Cs2Cu2Br5I (Fmm2)

Cs2Cu2Br5I was derived from Cs2Au2Br5Cl (Fmm2; itself made from CsAuBr3 by substitution) by replacing Cl by I, then replacing Au by Cu.

We optimised the atoms and lattice with plane-wave PBE in GPAW, keeping the symmetry. We then ran the hybrid PBE0 (VASP) on the result. For comparison we relaxed it with the machine-learned potential PET-OMat-S.

Computing times, on virtual CPUs of a shared server
Method | k-points | One run
PBE (GPAW) | 4×4×4 | 4.5 min on 2 CPUs
TPSS (Quantum ESPRESSO) | 4×4×4 | not given
PBE0 (VASP) | 2×2×2 | not given
PET-OMat-S | n/a | under 1 s on 1 CPU
One run is the wall time to compute the 10-atom cell from scratch, at fixed geometry with those k-points, plus any analysis of its bands, orbitals and charges, which differs between methods.

The relaxed crystal lies within 0.1 Å of the higher symmetry I-42m. In a test of crystals so near a higher symmetry, about one in twenty had stopped over 1 meV per atom short of its minimum. Spin-orbit coupling is left out of the properties listed below, though the crystal holds I. The formation energy's elemental references include the Br2 molecule and the I2 molecule.

The crystal is orthorhombic (Fmm2). Its primitive cell in JSON:
{"lattice_angstrom": [[-4.1415, 3.9171, 5.3283], [3.9311, 4.1564, 5.3283], [-0.2104, 8.0735, 0.0]], "species": ["I", "Br", "Br", "Br", "Br", "Br", "Cs", "Cs", "Cu", "Cu"], "fractional": [[0.7487, 0.7487, 0.2513], [0.2928, 0.7048, 0.2952], [0.2061, 0.7963, 0.7939], [0.7048, 0.2928, 0.7072], [0.7963, 0.2061, 0.2037], [0.2514, 0.2514, 0.7486], [0.7501, 0.7501, 0.7499], [0.2501, 0.2501, 0.2499], [0.0074, 0.0074, 0.9926], [0.4923, 0.4923, 0.5077]]}

Band gap (eV): PBE gives 0.13, PBE0 gives 1.09
Formation energy (eV/atom): PBE gives −1.008, PET-OMat-S gives −1.033
Volume per atom (Å³): PBE gives 34.75, PET-OMat-S gives 34.58
Bulk modulus (GPa): PET-OMat-S gives 11

The PBE gap is so narrow that the bands may be crossed or inverted.

At 0 K, PBE finds almost no stiffness against one strain.